Relaxed structures: Ru2Si

Superlattices of Ru2Si and Ru2Ge were built with (010) interfaces. Each has n planes of Si and then n of Ge, and n was varied. Each stands free: its atoms and lattice relaxed, so the two kinds of layer share one in-plane lattice. The two pure crystals are given unstrained, in the same structure.

Ru2Si (Pnma), relaxed in r2SCAN:
{"group": "Pnma", "cell": {"a": 5.263, "b": 4.007, "c": 7.389}, "sites": [["Ru", "4c", 0.0138, 0.25, 0.7876], ["Ru", "4c", 0.1669, 0.25, 0.4345], ["Si", "4c", 0.2004, 0.25, 0.0974]]}

Ru2Si (Pnma), relaxed in r2SCAN+D3(BJ):
{"group": "Pnma", "cell": {"a": 5.235, "b": 3.992, "c": 7.364}, "sites": [["Ru", "4c", 0.0147, 0.25, 0.7872], ["Ru", "4c", 0.1674, 0.25, 0.4346], ["Si", "4c", 0.1994, 0.25, 0.0976]]}

Ru4SiGe (Pmc21), 1 + 1 superlattice, relaxed in PBEsol:
{"group": "Pmc2_1", "cell": {"a": 4.037, "b": 7.447, "c": 5.277}, "sites": [["Ge", "2b", 0.5, 0.1502, 0.3018], ["Ru", "2a", 0, 0.0359, 0.5187], ["Ru", "2a", 0, 0.3197, 0.1644], ["Ru", "2b", 0.5, 0.191, 0.8302], ["Ru", "2b", 0.5, 0.4652, 0.4863], ["Si", "2a", 0, 0.3481, 0.6985]]}

Ru4SiGe (Pmc21), 1 + 1 superlattice, relaxed in r2SCAN+D3(BJ):
{"group": "Pmc2_1", "cell": {"a": 4.038, "b": 7.428, "c": 5.282}, "sites": [["Ge", "2b", 0.5, 0.1511, 0.3008], ["Ru", "2a", 0, 0.0368, 0.5174], ["Ru", "2a", 0, 0.3206, 0.164], ["Ru", "2b", 0.5, 0.1902, 0.8304], ["Ru", "2b", 0.5, 0.4647, 0.4874], ["Si", "2a", 0, 0.3474, 0.7]]}

Ru4SiGe (P21/c), 2 + 2 superlattice, relaxed in PBEsol:
{"group": "P2_1/c", "cell": {"a": 8.08, "b": 7.45, "c": 5.272, "beta": 90.0}, "sites": [["Ge", "4e", 0.3762, 0.0991, 0.8075], ["Ru", "4e", 0.1169, 0.2128, 0.0163], ["Ru", "4e", 0.1232, 0.5628, 0.1659], ["Ru", "4e", 0.3662, 0.7172, 0.484], ["Ru", "4e", 0.3724, 0.0643, 0.3307], ["Si", "4e", 0.1257, 0.5996, 0.7026]]}

Ru2Ge (Pnma), relaxed in PBEsol:
{"group": "Pnma", "cell": {"a": 5.315, "b": 4.084, "c": 7.506}, "sites": [["Ge", "4c", 0.1958, 0.25, 0.0987], ["Ru", "4c", 0.0154, 0.25, 0.783], ["Ru", "4c", 0.1664, 0.25, 0.4363]]}

Ru2Ge (Pnma), relaxed in r2SCAN+D3(BJ):
{"group": "Pnma", "cell": {"a": 5.32, "b": 4.086, "c": 7.493}, "sites": [["Ge", "4c", 0.197, 0.25, 0.0981], ["Ru", "4c", 0.0141, 0.25, 0.7837], ["Ru", "4c", 0.1662, 0.25, 0.4357]]}
